Relaxed structures: AgBi2Se3Cl

Films of AgBi2Se3Cl with (010) faces were cut to different thicknesses. Each has the bulk's composition, and bare surfaces. The in-plane lattice was held at the bulk's, and all atoms relaxed.

AgBi2Se3Cl (P21/m), relaxed in PBEsol:
{"group": "P2_1/m", "cell": {"a": 7.956, "b": 4.085, "c": 11.044, "beta": 104.43}, "sites": [["Ag", "2e", 0.0475, 0.75, 0.4137], ["Bi", "2e", 0.192, 0.75, 0.9333], ["Bi", "2e", 0.4703, 0.25, 0.6593], ["Cl", "2e", 0.4075, 0.25, 0.0988], ["Se", "2e", 0.0475, 0.75, 0.1545], ["Se", "2e", 0.2009, 0.75, 0.6639], ["Se", "2e", 0.3061, 0.25, 0.4111]]}

The (010) surface of AgBi2Se3Cl (P21/m), 4.1 Å film, relaxed in PBEsol:
14
Lattice="11.0441 -0.0002 0 -1.983 7.7042 0 0 0 15.0425" pbc="T T F"
Se 4.71 4.896 5.891
Cl -0.357 4.675 6.058
Se 6.904 1.684 6.196
Se 1.624 0.82 6.852
Bi 9.725 1.489 6.946
Bi 2.63 3.841 7.321
Ag 4.778 7.082 7.29
Bi 6.431 3.863 7.722
Ag 4.283 0.622 7.752
Bi -0.664 6.214 8.096
Se 7.437 6.884 8.191
Se 2.157 6.02 8.847
Cl 9.418 3.028 8.985
Se 4.351 2.808 9.151

The (010) surface of AgBi2Se3Cl (P21/m), 6.1 Å film, relaxed in PBEsol:
21
Lattice="11.0441 -0.0002 0 -1.983 7.7042 0 0 0 17.085" pbc="T T F"
Cl -0.455 3.568 5.381
Se 2.305 0.49 6.385
Bi 9.168 1.578 6.406
Se 6.581 2.134 6.381
Se 4.512 5.692 6.382
Bi 2.577 3.596 6.488
Ag 2.799 7.602 6.906
Ag 6.979 0.641 8.542
Se 4.023 2.488 8.542
Cl 9.667 3.098 8.542
Bi 5.86 4.592 8.542
Se 1.601 5.084 8.542
Bi -0.602 6.907 8.542
Se 7.466 7.253 8.542
Ag 2.799 7.602 10.179
Bi 2.577 3.596 10.597
Se 2.305 0.49 10.7
Bi 9.168 1.578 10.679
Se 6.581 2.134 10.704
Se 4.512 5.692 10.703
Cl -0.455 3.568 11.704

The (010) surface of AgBi2Se3Cl (P21/m), 8.2 Å film, relaxed in PBEsol:
28
Lattice="11.0441 -0.0002 0 -1.983 7.7042 0 0 0 19.1275" pbc="T T F"
Se 1.206 0.193 5.984
Se 4.994 4.883 5.994
Se 7.018 1.453 6.218
Cl 8.866 4.446 6.484
Bi 9.843 1.604 6.823
Bi 2.668 3.842 6.92
Ag 3.418 0.446 7.257
Ag 4.144 7.083 7.281
Bi 6.423 3.518 7.89
Bi -1.036 6.34 8.209
Se 2.135 5.962 8.549
Se 7.382 7.361 8.629
Cl 0.236 3.034 8.669
Se 4.013 2.408 8.759
Se 5.048 5.296 10.369
Se 1.679 0.343 10.499
Cl 8.825 4.67 10.459
Se 6.927 1.742 10.578
Bi 10.098 1.364 10.919
Bi 2.638 4.186 11.237
Ag 4.917 0.621 11.847
Ag 5.643 7.258 11.87
Bi 6.393 3.862 12.207
Bi -0.782 6.1 12.304
Cl 0.195 3.258 12.643
Se 2.043 6.251 12.91
Se 4.067 2.821 13.133
Se 7.855 7.511 13.143

The (010) surface of AgBi2Se3Cl (P21/m), 10.2 Å film, relaxed in PBEsol:
35
Lattice="11.0441 -0.0002 0 -1.983 7.7042 0 0 0 21.17" pbc="T T F"
Se 5.076 5.043 5.894
Se 1.373 0.444 6.352
Bi 2.782 3.811 6.408
Se 6.875 1.474 6.522
Cl 8.739 4.565 6.603
Bi 10.032 1.672 6.779
Ag 4.857 0.393 7.611
Ag 5.194 6.688 7.922
Bi 6.416 3.69 8.014
Se 1.918 5.838 8.023
Bi -0.851 6.385 8.443
Se 3.823 2.603 8.574
Cl 0.109 3.119 8.671
Se 7.51 7.58 8.72
Se 2.237 0.169 10.585
Bi 9.135 1.922 10.585
Se 6.443 1.977 10.585
Bi 2.629 4.409 10.585
Cl 8.591 4.825 10.585
Se 4.849 5.839 10.585
Ag 2.848 7.56 10.585
Se 7.51 7.58 12.45
Cl 0.109 3.119 12.499
Se 3.823 2.603 12.596
Bi -0.851 6.385 12.727
Se 1.918 5.838 13.147
Bi 6.416 3.69 13.156
Ag 5.194 6.688 13.248
Ag 4.857 0.393 13.559
Bi 10.032 1.672 14.391
Se 6.875 1.474 14.648
Cl 8.739 4.565 14.567
Se 1.373 0.444 14.818
Bi 2.782 3.811 14.762
Se 5.076 5.043 15.276
